Relaxed structures: GeSb2Te4

One point defect at a time was put into GeSb2Te4: Sb-on-Ge antisite; Sb vacancy (site 2 of 2); O interstitial. The perfect cell has 28 atoms. Its lattice was held, and the atoms relaxed.

A neutral Sb-on-Ge antisite in GeSb2Te4 (R3m), 28-atom cell, relaxed in rev-vdW-DF2 (VASP):
{"group": "R3m", "cell": {"a": 8.563, "c": 41.221}, "sites": [["Ge", "9b", 0.1674, 0.3348, 0.7626], ["Sb", "3a", 0, 0, 0.429], ["Sb", "3a", 0, 0, 0.5711], ["Sb", "3a", 0, 0, 0.9996], ["Sb", "9b", 0.1668, 0.3336, 0.3363], ["Sb", "9b", 0.1671, 0.3343, 0.906], ["Te", "3a", 0, 0, 0.1309], ["Te", "3a", 0, 0, 0.2887], ["Te", "3a", 0, 0, 0.7123], ["Te", "3a", 0, 0, 0.8643], ["Te", "9b", 0.0031, 0.5016, 0.864], ["Te", "9b", 0.0034, 0.5017, 0.2885], ["Te", "9b", 0.0062, 0.5031, 0.7116], ["Te", "9b", 0.1724, 0.3448, 0.4656]]}

A neutral O interstitial in GeSb2Te4 (R3m), 28-atom cell, relaxed in rev-vdW-DF2 (VASP):
29
Lattice="-8.5634 0 0 4.2817 7.4161 0 4.2817 2.472 -13.7404" pbc="T T T"
Te -0.003 7.417 -11.865
Te 4.254 7.449 -11.861
Te 2.111 3.74 -11.834
Te -2.187 3.753 -11.813
Sb 6.451 8.647 -9.878
Sb -0.015 4.967 -9.775
Sb 4.255 4.969 -9.781
Sb 2.105 8.663 -9.821
Te 0.042 2.426 -8.19
Te -4.308 2.499 -8.094
Te -2.149 6.193 -8.07
Te 2.11 6.214 -8.055
Te -1.697 3.554 -5.504
Te 1.887 3.774 -5.308
O -3.601 4.08 -5.335
Te -0.023 7.522 -5.333
Te 4.252 7.457 -5.33
Ge -4.483 4.958 -3.953
Ge -2.08 1.242 -3.906
Ge -6.483 1.299 -3.911
Ge -0.062 5.116 -3.821
Te -4.315 2.518 -1.834
Te -0.022 2.503 -1.804
Te -2.219 6.222 -1.812
Te 2.074 6.25 -1.762
Sb -4.35 0.04 -0.056
Sb -2.173 3.743 -0.1
Sb 2.112 3.745 -0.055
Sb -0.047 0.059 -0.004
